Relaxed structures: GeC3O8

The amount of N in GeC3O8 was varied, by putting it in place of one O atom (site 4 of 4) in cells of 24 and 12 atoms. In each cell the atoms and the lattice relaxed.

N substituting for O (site 4 of 4) in GeC3O8 (C2), 6.25% N, spin-polarized, relaxed in PBEsol (Quantum ESPRESSO):
24
Lattice="5.8722 -0.0092 -0.0271 -0.0271 -0.0262 5.8966 -2.9132 -6.1334 -2.9373" pbc="T T T"
C -1.054 -6.132 -2.921
C 2.928 -4.733 -1.868
O 3.081 -3.536 -1.247
O 2.762 -5.895 -1.117
O 4.742 -1.442 -0.275
O 1.141 -1.144 -0.222
Ge 4.255 -3.112 0.105
O 1.142 -5.014 0.226
O -1.13 -4.84 0.161
C -0.069 -4.897 1.009
O 2.789 -0.256 1.07
O 2.989 -2.617 1.292
N -0.034 -3.534 1.524
O -0.142 -5.939 1.893
C 2.902 -1.366 1.876
O 1.85 -1.449 2.742
O 4.118 -1.196 2.666
Ge 1.13 -3.048 2.904
C 4.804 -0.028 2.909
O -1.749 -4.978 3.217
O 1.856 -4.634 3.154
O 5.712 -0.264 3.985
O 0.062 -2.62 4.275
C -0.08 -1.352 4.843

N substituting for O (site 4 of 4) in GeC3O8 (C2), 12.5% N, spin-polarized, relaxed in PBEsol (Quantum ESPRESSO):
12
Lattice="2.8884 -0.0178 2.907 2.9405 0.0121 -2.9589 -0.006 6.2138 -0.0008" pbc="T T T"
C 2.87 1.33 -1.932
N 2.958 2.676 -1.381
O 2.755 0.236 -1.101
O 4.713 4.783 -0.276
O 1.158 5.049 -0.231
Ge 4.183 3.114 0.048
C 1.861 6.204 -0.009
O 4.704 1.395 0.12
O 1.149 1.167 0.233
O 2.773 5.962 1.046
O 2.964 3.586 1.299
C 2.846 4.854 1.867
